Relaxed structures: Ta3SiC4

Shear strain was applied to Ta3SiC4 between [001] and [110]. The strain is the decrease of the right angle between them, in hundredths of a radian. Only the atoms relaxed in the strained cells.

Ta3SiC4 (P-43m), +0.75% shear strain between [001] and [110], relaxed in PBEsol (VASP):
{"group": "Cm", "cell": {"a": 6.653, "b": 6.653, "c": 4.705, "beta": 90.43}, "sites": [["C", "2a", 0.0146, 0, 0.015], ["C", "2a", 0.4841, 0, 0.0155], ["C", "4b", 0.2496, 0.2348, 0.4847], ["Si", "2a", 0.2503, 0, 0.25], ["Ta", "2a", 0.2505, 0.5, 0.2499], ["Ta", "4b", 0.0006, 0.25, 0.75]]}

Ta3SiC4 (P-43m), +1.5% shear strain between [001] and [110], relaxed in PBEsol (VASP):
{"group": "Cm", "cell": {"a": 6.653, "b": 6.653, "c": 4.705, "beta": 90.86}, "sites": [["C", "2a", 0.014, 0, 0.0146], ["C", "2a", 0.4834, 0, 0.0158], ["C", "4b", 0.2493, 0.2348, 0.4847], ["Si", "2a", 0.2507, 0, 0.2501], ["Ta", "2a", 0.2511, 0.5, 0.2499], ["Ta", "4b", 0.0012, 0.2501, 0.75]]}

Ta3SiC4 (P-43m), +2.25% shear strain between [001] and [110], relaxed in PBEsol (VASP):
{"group": "Cm", "cell": {"a": 6.654, "b": 6.653, "c": 4.705, "beta": 91.29}, "sites": [["C", "2a", 0.0173, 0.5, 0.9839], ["C", "2a", 0.4867, 0.5, 0.9857], ["C", "4b", 0.2511, 0.2652, 0.5153], ["Si", "2a", 0.249, 0.5, 0.7499], ["Ta", "2a", 0.2484, 0, 0.7501], ["Ta", "4b", 0.4982, 0.2498, 0.2499]]}
